Relaxed structures: SrAg4Ge3

In SrAg4Ge3, every Ag atom was replaced by Mg, Cu or Ga. Each began in the structure of SrAg4Ge3, and the atoms and the lattice relaxed within its symmetry.

SrMg4Ge3 (P4/mmm), relaxed in HSE06:
{"group": "P4/mmm", "cell": {"a": 4.549, "c": 8.784}, "sites": [["Ge", "1b", 0, 0, 0.5], ["Ge", "2h", 0.5, 0.5, 0.1449], ["Mg", "4i", 0, 0.5, 0.3184], ["Sr", "1a", 0, 0, 0]]}

SrCu4Ge3 (P4/mmm), relaxed in PBEsol:
{"group": "P4/mmm", "cell": {"a": 4.16, "c": 7.688}, "sites": [["Cu", "4i", 0, 0.5, 0.33], ["Ge", "1b", 0, 0, 0.5], ["Ge", "2h", 0.5, 0.5, 0.1654], ["Sr", "1a", 0, 0, 0]]}

SrCu4Ge3 (P4/mmm), relaxed in HSE06:
{"group": "P4/mmm", "cell": {"a": 4.23, "c": 7.76}, "sites": [["Cu", "4i", 0, 0.5, 0.3296], ["Ge", "1b", 0, 0, 0.5], ["Ge", "2h", 0.5, 0.5, 0.1627], ["Sr", "1a", 0, 0, 0]]}

SrGa4Ge3 (P4/mmm), relaxed in PBEsol:
{"group": "P4/mmm", "cell": {"a": 4.194, "c": 9.595}, "sites": [["Ga", "4i", 0, 0.5, 0.3151], ["Ge", "1b", 0, 0, 0.5], ["Ge", "2h", 0.5, 0.5, 0.1402], ["Sr", "1a", 0, 0, 0]]}

SrGa4Ge3 (P4/mmm), relaxed in HSE06:
{"group": "P4/mmm", "cell": {"a": 4.201, "c": 9.965}, "sites": [["Ga", "4i", 0, 0.5, 0.3228], ["Ge", "1b", 0, 0, 0.5], ["Ge", "2h", 0.5, 0.5, 0.156], ["Sr", "1a", 0, 0, 0]]}

SrCu4Ge3 (P4/mmm), held on the lattice of SrAg4Ge3, relaxed in r2SCAN:
{"group": "P4/mmm", "cell": {"a": 4.464, "c": 8.326}, "sites": [["Cu", "4i", 0, 0.5, 0.3358], ["Ge", "1b", 0, 0, 0.5], ["Ge", "2h", 0.5, 0.5, 0.1827], ["Sr", "1a", 0, 0, 0]]}

SrCu4Ge3 (P4/mmm), held on the lattice of SrAg4Ge3, relaxed in PBEsol:
{"group": "P4/mmm", "cell": {"a": 4.42, "c": 8.228}, "sites": [["Cu", "4i", 0, 0.5, 0.3352], ["Ge", "1b", 0, 0, 0.5], ["Ge", "2h", 0.5, 0.5, 0.1807], ["Sr", "1a", 0, 0, 0]]}

SrCu4Ge3 (P4/mmm), held on the lattice of SrAg4Ge3, relaxed in HSE06:
{"group": "P4/mmm", "cell": {"a": 4.484, "c": 8.333}, "sites": [["Cu", "4i", 0, 0.5, 0.3317], ["Ge", "1b", 0, 0, 0.5], ["Ge", "2h", 0.5, 0.5, 0.1688], ["Sr", "1a", 0, 0, 0]]}
